Relaxed structures: Ti2N2O

Films of Ti2N2O with (010) faces were cut to different thicknesses. Each has the bulk's composition, and bare surfaces. The in-plane lattice was held at the bulk's, and all atoms relaxed.

The (010) surface of Ti2N2O (Cmc21), 6.0 Å film, relaxed in PBEsol (Quantum ESPRESSO):
20
Lattice="10.016 0 0 0 5.4232 0 0 0 18.3307" pbc="T T F"
O 5.008 4.229 6.263
Ti 3.295 3.896 6.811
Ti 6.721 3.896 6.811
N 2.976 2.197 7.087
N 7.04 2.197 7.087
N 2.756 4.84 8.298
N 7.26 4.84 8.298
Ti 3.254 1.242 8.647
Ti 6.762 1.242 8.647
O 5.008 1.328 9.097
O 0 4.039 9.234
Ti 1.754 3.953 9.683
Ti 8.262 3.953 9.683
N 2.252 2.128 10.033
N 7.764 2.128 10.033
N 2.032 4.909 11.244
N 7.984 4.909 11.244
Ti 1.713 1.184 11.52
Ti 8.303 1.184 11.52
O 0 1.518 12.067

The (010) surface of Ti2N2O (Cmc21), 9.0 Å film, relaxed in PBEsol (Quantum ESPRESSO):
30
Lattice="10.016 0 0 0 5.4232 0 0 0 21.3212" pbc="T T F"
O 5.008 4.242 6.299
Ti 3.285 3.912 6.82
Ti 6.731 3.912 6.82
N 2.947 2.216 7.084
N 7.069 2.216 7.084
N 2.72 4.847 8.304
N 7.296 4.847 8.304
Ti 3.244 1.255 8.638
Ti 6.772 1.255 8.638
O 5.008 1.33 9.035
O 0 4.098 9.419
Ti 1.78 3.924 9.704
Ti 8.236 3.924 9.704
N 2.243 2.118 10.026
N 7.773 2.118 10.026
N 2.243 4.83 11.295
N 7.773 4.83 11.295
Ti 1.78 1.213 11.617
Ti 8.236 1.213 11.617
O 0 1.387 11.902
O 5.008 4.041 12.286
Ti 3.244 3.967 12.683
Ti 6.772 3.967 12.683
N 2.72 2.136 13.017
N 7.296 2.136 13.017
N 2.947 4.927 14.237
N 7.069 4.927 14.237
Ti 3.285 1.2 14.501
Ti 6.731 1.2 14.501
O 5.008 1.53 15.022

The (010) surface of Ti2N2O (Cmc21), 12.0 Å film, relaxed in PBEsol (Quantum ESPRESSO):
40
Lattice="10.016 0 0 0 5.4232 0 0 0 24.3117" pbc="T T F"
O 5.008 4.253 6.308
Ti 3.284 3.92 6.823
Ti 6.732 3.92 6.823
N 2.949 2.222 7.08
N 7.067 2.222 7.08
N 2.715 4.854 8.308
N 7.301 4.854 8.308
Ti 3.244 1.262 8.635
Ti 6.772 1.262 8.635
O 5.008 1.336 9.032
O 0 4.115 9.448
Ti 1.783 3.933 9.715
Ti 8.233 3.933 9.715
N 2.245 2.126 10.024
N 7.771 2.126 10.024
N 2.272 4.83 11.304
N 7.744 4.83 11.304
Ti 1.784 1.218 11.614
Ti 8.232 1.218 11.614
O 0 1.377 11.869
O 5.008 4.088 12.443
Ti 3.224 3.93 12.698
Ti 6.792 3.93 12.698
N 2.736 2.118 13.007
N 7.28 2.118 13.007
N 2.763 4.838 14.288
N 7.253 4.838 14.288
Ti 3.225 1.221 14.597
Ti 6.791 1.221 14.597
O 5.008 1.404 14.863
O 0 4.047 15.28
Ti 1.764 3.974 15.677
Ti 8.252 3.974 15.677
N 2.293 2.142 16.004
N 7.723 2.142 16.004
N 2.059 4.934 17.231
N 7.957 4.934 17.231
Ti 1.724 1.209 17.489
Ti 8.292 1.209 17.489
O 0 1.542 18.004
